Orthorhombic Ti2TaP from first principles

The starting structure is a calculated one from the Alexandria database (agm003620694).

Method
Structure relaxed by r2SCAN in our DFT code. Relaxed separately: the hybrid HSE06 (our DFT code), PBEsol (our DFT code) and the machine-learned potential MACE-MPA-0.

Computing times, on virtual CPUs of a shared AMD EPYC server
Method | k-points | One run
r2SCAN (our DFT code) | 12×12×5 | 87 s on 1 CPU
PBEsol (our DFT code) | 12×12×5 | 50 s on 1 CPU
r2SCAN+D3(BJ) (our DFT code) | 12×12×5 | 39 s on 1 CPU
HSE06 (our DFT code) | 10×10×4 | 76 s on 6 CPUs
MACE-MPA-0 | n/a | under 1 s on 1 CPU
PBEsol+DMFT (w2dynamics) | 10×10×4 | not given
One run is the wall time to compute the 8-atom cell from scratch, at fixed geometry with those k-points, plus any analysis of its bands, orbitals and charges, which differs between methods. DMFT's k-points and times are for primitive cells, which can have fewer atoms, and one run covers its bands and all the iterations of its loop.

The formation energy's elemental references include orthorhombic P. HSE06 tends to make a metal's bands too wide and its moments too large, so a GGA is often nearer to measurement. The density of states is a broadened average over interpolated bands, and can be 20% or more from the value at the Fermi level itself.

Structure
data_Ti2TaP
_symmetry_space_group_name_H-M 'Cmcm'
_symmetry_Int_Tables_number 63
_cell_length_a 3.405
_cell_length_b 9.404
_cell_length_c 7.713
_cell_angle_alpha 90
_cell_angle_beta 90
_cell_angle_gamma 90
loop_
_atom_site_label
_atom_site_fract_x
_atom_site_fract_y
_atom_site_fract_z
P1 0 0.266 0.25
Ti1 0 0.1396 0.5455
Ta1 0 0.5542 0.25

Properties
Property | r2SCAN | HSE06 | PBEsol | MACE-MPA-0
Formation energy (eV/atom) | −0.857 | −0.902 | −0.861 | −0.775
Volume per atom (Å³) | 15.43 | 15.29 | 15.09 | 15.41
Bulk modulus (GPa) | 182 | 191 | 186 | 183
Density of states within 0.4 eV of E_F (states/eV per atom) | 0.65 | 0.49 | 0.69 | n/a
Shear modulus (GPa) | 97 | 102 | 97 | 74
Debye temperature from elasticity (K) | 455 | 466 | 453 | 400

It has no band gap in r2SCAN, and the states at the Fermi level are mainly Ti d and Ta d. It has none in HSE06 either. Local-orbital rev-vdW-DF2 in the program CP2K has no result, as its relaxation didn't settle in 14 steps. Dynamical mean-field theory (PBEsol+DMFT in w2dynamics; U = 3.7 eV and J = 0.57 eV on Ti d; a static U of 2 eV on P p) describes the paramagnet at 600 K. Such results depend on U and J, and some true Mott insulators stay metals. The paramagnet is a Fermi liquid. It has a mass enhancement of 1.1 and no large unscreened d moment.

Stability
At 0 K, PBEsol finds no imaginary vibration at the zone centre.